Crystal record: Ni3Cd4 (C2/m)

The starting structure is that of Ni3Sn4 (C2/m), with Sn replaced by Cd.

How was it computed?
The geometry is from PBE (420 eV cutoff) under symmetry constraints. Values from the machine-learned potential PET-OMat-S follow a separate relaxation.

Computing times, on virtual CPUs of a shared Intel Xeon (Granite Rapids) server
Method | k-points | One run
PBE | 9×9×7 | 2.9 min on 2 CPUs
r2SCAN | 9×9×7 | 5.8 min on 2 CPUs
PET-OMat-S | n/a | under 1 s on 1 CPU
One run is the wall time to compute the 7-atom cell from scratch, at fixed geometry with those k-points, plus any analysis of its bands, orbitals and charges, which differs between methods.

The density of states is a broadened average over interpolated bands, and can be 20% or more from the value at the Fermi level itself. The properties listed below are for a state with no moment on Ni.

Where are the atoms?
data_Ni3Cd4
_symmetry_space_group_name_H-M 'C2/m'
_symmetry_Int_Tables_number 12
_cell_length_a 11.776
_cell_length_b 4.236
_cell_length_c 5.437
_cell_angle_alpha 90
_cell_angle_beta 113.32
_cell_angle_gamma 90
loop_
_atom_site_label
_atom_site_fract_x
_atom_site_fract_y
_atom_site_fract_z
Ni1 0 0 0
Ni2 0.2096 0 0.3403
Cd1 0.5611 0 0.3043
Cd2 0.1729 0 0.7989

What does the calculation predict?
Property | PBE | PET-OMat-S
Formation energy (eV/atom) | 0.100 | 0.096
Volume per atom (Å³) | 17.79 | 17.67
Bulk modulus (GPa) | n/a | 75
Density of states at E_F (states/eV per atom) | 0.63 | n/a

It has no band gap in PBE, and the states at the Fermi level are mainly Ni d.

What is known of its stability?
At 0 K, PET-OMat-S finds no imaginary vibration in a supercell of 56 atoms. In PBE it is unstable against its elements.